Relaxed structures: NiFe

The outermost plane of Fe on both faces of a (110) film of NiFe was replaced by Al, Mn or Ru. The film has 10 atoms in its cell. They relaxed, at the in-plane lattice that an earlier step gave it.

A (110) film of NiFe, about 9 Å thick ({100} on the underlying cubic axes), spin-polarized, relaxed in PBE (VASP):
10
Lattice="3.5762 0 0 0 3.5552 0 0 0 20.1159" pbc="T T F"
Fe 0 1.778 6.529
Ni 1.788 0 6.578
Fe 0 0 8.271
Ni 1.788 1.778 8.286
Ni 1.788 0 10.058
Fe 0 1.778 10.058
Fe 0 0 11.845
Ni 1.788 1.778 11.83
Ni 1.788 0 13.538
Fe 0 1.778 13.587

A (110) film of NiFe, about 9 Å thick ({100} on the underlying cubic axes), with Al for the outermost Fe, spin-polarized, relaxed in PBE (VASP):
10
Lattice="3.5762 0 0 0 3.5552 0 0 0 20.0866" pbc="T T F"
Al 0 1.778 6.429
Ni 1.788 0 6.522
Fe 0 0 8.29
Ni 1.788 1.778 8.277
Ni 1.788 0 10.043
Fe 0 1.778 10.043
Fe 0 0 11.796
Ni 1.788 1.778 11.81
Ni 1.788 0 13.564
Al 0 1.778 13.657

A (110) film of NiFe, about 9 Å thick ({100} on the underlying cubic axes), with Mn for the outermost Fe, spin-polarized, relaxed in PBE (VASP):
10
Lattice="3.5762 0 0 0 3.5552 0 0 0 20.0866" pbc="T T F"
Mn 0 1.778 6.309
Ni 1.788 0 6.575
Fe 0 0 8.288
Ni 1.788 1.778 8.271
Ni 1.788 0 10.043
Fe 0 1.778 10.043
Fe 0 0 11.799
Ni 1.788 1.778 11.816
Ni 1.788 0 13.512
Mn 0 1.778 13.778

A (110) film of NiFe, about 9 Å thick ({100} on the underlying cubic axes), with Ru for the outermost Fe, spin-polarized, relaxed in PBE (VASP):
10
Lattice="3.5762 0 0 0 3.5552 0 0 0 20.0866" pbc="T T F"
Ru 0 1.778 6.383
Ni 1.788 0 6.529
Fe 0 0 8.231
Ni 1.788 1.778 8.264
Ni 1.788 0 10.043
Fe 0 1.778 10.043
Ni 1.788 1.778 11.823
Fe 0 0 11.856
Ni 1.788 0 13.558
Ru 0 1.778 13.704
